Relaxed structures: Ga2SbS4

Biaxial strain was applied to Ga2SbS4 in the (001) plane. Positive strain is tensile. Indices refer to the conventional cell of the ordered crystal (I4/m). The atoms and the rest of the lattice relaxed, so that the only stress is the imposed one.

Ga2SbS4 (I4/m), relaxed in PBEsol (our DFT code):
{"group": "I4/m", "cell": {"a": 7.21, "c": 6.038}, "sites": [["Ga", "4d", 0, 0.5, 0.25], ["S", "8h", 0.1622, 0.323, 0.5], ["Sb", "2a", 0, 0, 0]]}

Ga2SbS4 (I4/m), relaxed in mBEEF (VASP):
{"group": "I4/m", "cell": {"a": 7.635, "c": 6.162}, "sites": [["Ga", "4d", 0, 0.5, 0.25], ["S", "8h", 0.1445, 0.3308, 0], ["Sb", "2a", 0, 0, 0]]}

Ga2SbS4 (I4/m), relaxed in HSE06 (our DFT code):
{"group": "I4/m", "cell": {"a": 7.458, "c": 6.116}, "sites": [["Ga", "4d", 0, 0.5, 0.25], ["S", "8h", 0.1587, 0.6661, 0], ["Sb", "2a", 0, 0, 0]]}

Ga2SbS4 (I4/m), +0.8% biaxial strain in the (001) plane, relaxed in r2SCAN (our DFT code):
{"group": "I4/m", "cell": {"a": 7.471, "c": 6.085}, "sites": [["Ga", "4d", 0, 0.5, 0.25], ["S", "8h", 0.1603, 0.3347, 0], ["Sb", "2a", 0, 0, 0]]}

Ga2SbS4 (I4/m), +0.8% biaxial strain in the (001) plane, relaxed in PBEsol (our DFT code):
{"group": "I4/m", "cell": {"a": 7.268, "c": 6.032}, "sites": [["Ga", "4d", 0, 0.5, 0.25], ["S", "8h", 0.1634, 0.3263, 0.5], ["Sb", "2a", 0, 0, 0]]}

Ga2SbS4 (I4/m), +0.8% biaxial strain in the (001) plane, relaxed in mBEEF (VASP):
{"group": "I4/m", "cell": {"a": 7.696, "c": 6.146}, "sites": [["Ga", "4d", 0, 0.5, 0.25], ["S", "8h", 0.1409, 0.3295, 0], ["Sb", "2a", 0, 0, 0]]}

Ga2SbS4 (I4/m), +0.8% biaxial strain in the (001) plane, relaxed in HSE06 (our DFT code):
{"group": "I4/m", "cell": {"a": 7.523, "c": 6.112}, "sites": [["Ga", "4d", 0, 0.5, 0.25], ["S", "8h", 0.1546, 0.3325, 0], ["Sb", "2a", 0, 0, 0]]}

Ga2SbS4 (I4/m), +1.6% biaxial strain in the (001) plane, relaxed in r2SCAN (our DFT code):
{"group": "I4/m", "cell": {"a": 7.53, "c": 6.078}, "sites": [["Ga", "4d", 0, 0.5, 0.25], ["S", "8h", 0.1568, 0.3335, 0], ["Sb", "2a", 0, 0, 0]]}

Ga2SbS4 (I4/m), +1.6% biaxial strain in the (001) plane, relaxed in PBEsol (our DFT code):
{"group": "I4/m", "cell": {"a": 7.326, "c": 6.027}, "sites": [["Ga", "4d", 0, 0.5, 0.25], ["S", "8h", 0.1646, 0.3298, 0.5], ["Sb", "2a", 0, 0, 0]]}

Ga2SbS4 (I4/m), +1.6% biaxial strain in the (001) plane, relaxed in mBEEF (VASP):
{"group": "I4/m", "cell": {"a": 7.758, "c": 6.129}, "sites": [["Ga", "4d", 0, 0.5, 0.25], ["S", "8h", 0.1366, 0.3279, 0], ["Sb", "2a", 0, 0, 0]]}

Ga2SbS4 (I4/m), +1.6% biaxial strain in the (001) plane, relaxed in HSE06 (our DFT code):
{"group": "I4/m", "cell": {"a": 7.583, "c": 6.109}, "sites": [["Ga", "4d", 0, 0.5, 0.25], ["S", "8h", 0.1507, 0.3312, 0], ["Sb", "2a", 0, 0, 0]]}

Ga2SbS4 (I4/m), +2.4% biaxial strain in the (001) plane, relaxed in r2SCAN (our DFT code):
{"group": "I4/m", "cell": {"a": 7.589, "c": 6.071}, "sites": [["Ga", "4d", 0, 0.5, 0.25], ["S", "8h", 0.1532, 0.3322, 0], ["Sb", "2a", 0, 0, 0]]}

Ga2SbS4 (I4/m), +2.4% biaxial strain in the (001) plane, relaxed in PBEsol (our DFT code):
{"group": "I4/m", "cell": {"a": 7.384, "c": 6.022}, "sites": [["Ga", "4d", 0, 0.5, 0.25], ["S", "8h", 0.1658, 0.6667, 0.5], ["Sb", "2a", 0, 0, 0]]}

Ga2SbS4 (I4/m), +2.4% biaxial strain in the (001) plane, relaxed in mBEEF (VASP):
{"group": "I4/m", "cell": {"a": 7.819, "c": 6.135}, "sites": [["Ga", "4d", 0, 0.5, 0.25], ["S", "8h", 0.1323, 0.3267, 0], ["Sb", "2a", 0, 0, 0]]}

Ga2SbS4 (I4/m), +2.4% biaxial strain in the (001) plane, relaxed in HSE06 (our DFT code):
{"group": "I4/m", "cell": {"a": 7.643, "c": 6.106}, "sites": [["Ga", "4d", 0, 0.5, 0.25], ["S", "8h", 0.1467, 0.3298, 0], ["Sb", "2a", 0, 0, 0]]}

Ga2SbS4 (I4/m), +2.4% biaxial strain in the (001) plane, other dimensions held, relaxed in r2SCAN (our DFT code):
{"group": "I4/m", "cell": {"a": 7.589, "c": 6.092}, "sites": [["Ga", "4d", 0, 0.5, 0.25], ["S", "8h", 0.1529, 0.3324, 0], ["Sb", "2a", 0, 0, 0]]}

Ga2SbS4 (I4/m), +2.4% biaxial strain in the (001) plane, other dimensions held, relaxed in PBEsol (our DFT code):
{"group": "I4/m", "cell": {"a": 7.384, "c": 6.037}, "sites": [["Ga", "4d", 0, 0.5, 0.25], ["S", "8h", 0.1657, 0.3335, 0.5], ["Sb", "2a", 0, 0, 0]]}

Ga2SbS4 (I4/m), +2.4% biaxial strain in the (001) plane, other dimensions held, relaxed in mBEEF (VASP):
{"group": "I4/m", "cell": {"a": 7.819, "c": 6.163}, "sites": [["Ga", "4d", 0, 0.5, 0.25], ["S", "8h", 0.1319, 0.327, 0], ["Sb", "2a", 0, 0, 0]]}

Ga2SbS4 (I4/m), +2.4% biaxial strain in the (001) plane, other dimensions held, relaxed in HSE06 (our DFT code):
{"group": "I4/m", "cell": {"a": 7.643, "c": 6.117}, "sites": [["Ga", "4d", 0, 0.5, 0.25], ["S", "8h", 0.1465, 0.3299, 0], ["Sb", "2a", 0, 0, 0]]}
